Relaxed structures: TaAg5Zn4

In TaAg5Zn4, every Ta atom was replaced by V, Nb or W. Each began in the structure of TaAg5Zn4, and the atoms and the lattice relaxed within its symmetry.

VAg5Zn4 (P4/mmm), spin-polarized, relaxed in PBEsol:
{"group": "P4/mmm", "cell": {"a": 2.807, "c": 19.184}, "sites": [["Ag", "1d", 0.5, 0.5, 0.5], ["Ag", "2h", 0.5, 0.5, 0.1023], ["Ag", "2h", 0.5, 0.5, 0.3004], ["V", "1a", 0, 0, 0], ["Zn", "2g", 0, 0, 0.2003], ["Zn", "2g", 0, 0, 0.4003]]}

NbAg5Zn4 (P4/mmm), relaxed in PBEsol:
{"group": "P4/mmm", "cell": {"a": 2.833, "c": 19.331}, "sites": [["Ag", "1d", 0.5, 0.5, 0.5], ["Ag", "2h", 0.5, 0.5, 0.1115], ["Ag", "2h", 0.5, 0.5, 0.3051], ["Nb", "1a", 0, 0, 0], ["Zn", "2g", 0, 0, 0.2072], ["Zn", "2g", 0, 0, 0.4026]]}

NbAg5Zn4 (P4/mmm), relaxed in HSE06:
{"group": "P4/mmm", "cell": {"a": 2.934, "c": 18.907}, "sites": [["Ag", "1d", 0.5, 0.5, 0.5], ["Ag", "2h", 0.5, 0.5, 0.1108], ["Ag", "2h", 0.5, 0.5, 0.3038], ["Nb", "1a", 0, 0, 0], ["Zn", "2g", 0, 0, 0.2055], ["Zn", "2g", 0, 0, 0.4016]]}

WAg5Zn4 (P4/mmm), relaxed in PBEsol:
{"group": "P4/mmm", "cell": {"a": 2.77, "c": 19.918}, "sites": [["Ag", "1d", 0.5, 0.5, 0.5], ["Ag", "2h", 0.5, 0.5, 0.1068], ["Ag", "2h", 0.5, 0.5, 0.3031], ["W", "1a", 0, 0, 0], ["Zn", "2g", 0, 0, 0.2042], ["Zn", "2g", 0, 0, 0.4017]]}

WAg5Zn4 (P4/mmm), relaxed in HSE06:
{"group": "P4/mmm", "cell": {"a": 2.845, "c": 19.674}, "sites": [["Ag", "1d", 0.5, 0.5, 0.5], ["Ag", "2h", 0.5, 0.5, 0.1066], ["Ag", "2h", 0.5, 0.5, 0.3022], ["W", "1a", 0, 0, 0], ["Zn", "2g", 0, 0, 0.2031], ["Zn", "2g", 0, 0, 0.4011]]}
